Crystal record: C6H3I2NSe3 (P-1)

C6H3I2NSe3 was derived from C6H3I2NO3 (P-1) by replacing O by Se.

VASP relaxed the cell in HSE06+D3, with PBE PAW potentials (H, C, N, Se, I_GW), a 520 eV cutoff, Gaussian smearing of 0.02 eV, 25% exact exchange screened at 0.2 1/Å, and energies, forces and stresses corrected to twice the k-points along each axis by r2SCAN's change. That geometry also served for G0W0@HSE06 (VASP).

Computing times, on virtual CPUs of a shared AMD EPYC server
Method | k-points | One run
HSE06+D3 (VASP) | 2×2×2 | not given
r2SCAN+D3(BJ) (our DFT code) | 4×4×4 | 2.8 min on 2 CPUs
rSCAN (VASP) | 4×4×4 | not given
TASK (VASP) | 4×4×4 | not given
N12-SX (VASP) | 2×2×2 | not given
G0W0@HSE06 (VASP) | 1×1×2 | not given
evGW0@r2SCAN (VASP) | 1×1×2 | not given
One run is the wall time to compute the 30-atom cell from scratch, at fixed geometry with those k-points, plus any analysis of its bands, orbitals and charges, which differs between methods. Semilocal runs correct the energies, forces and stresses of HSE06+D3 (VASP) and N12-SX (VASP) for a coarse k-mesh, and a single run's time leaves them out.

An atom moved by 1.7 Å as the cell relaxed, so its bonds may not be those that it was built with. The cell's proportions changed by 56% as it relaxed. The G0W0@HSE06 gap is rough, as its basis and k-mesh aren't fully converged. Spin-orbit coupling is left out of the properties listed below, though the crystal holds I. HSE06+D3 (VASP): In tests on layered crystals, this functional mostly had a layer's own lattice within 1%, but put the layers 2 to 3% too far apart. The HSE06+D3 k-mesh is coarse, which can put its gap about 0.05 eV off.

Triclinic, P-1 (No. 2), with a = 7.314 Å, b = 8.393 Å, c = 10.636 Å, α = 69.2°, β = 73.2°, γ = 84.7°
H 2i (0.484, 0.098, 0.6561), 2i (0.214, 0.554, 0.3427), 2i (0.775, 0.550, 0.0731)
C 2i (0.585, 0.293, 0.4115), 2i (0.401, 0.362, 0.4284), 2i (0.355, 0.499, 0.3242), 2i (0.491, 0.574, 0.1969), 2i (0.671, 0.500, 0.1737), 2i (0.716, 0.364, 0.2800)
N 2i (0.457, 0.724, 0.0965)
Se 2i (0.672, 0.121, 0.5525), 2i (0.356, 0.086, 0.9749), 2i (0.225, 0.793, 0.0729)
I 2i (0.178, 0.269, 0.6112), 2i (0.992, 0.268, 0.2376)

At 0 K, rVV10 in our DFT code finds no imaginary vibration at the zone centre. In r2SCAN+D3(BJ) it is unstable against its elements.

Method | Band gap (eV) | Volume per atom (Å³)
HSE06+D3 | 0.96 | 19.48
G0W0@HSE06 | 1.85 | n/a

In HSE06+D3 the valence edge is mainly Se p, N p and C p. The self-consistent evGW0@r2SCAN in the program VASP gives a band gap of 1.80 eV. rVV10 in our DFT code disagrees on the band gap, giving 0.27 eV. r2SCAN+D3(BJ) in our DFT code disagrees on the band gap, giving 0.45 eV. G0W0@PBE in the program ABINIT has no result, as it failed a test of convergence. The machine-learned potential SevenNet-0+D3(BJ) has no result, as it relaxes the crystal to another structure.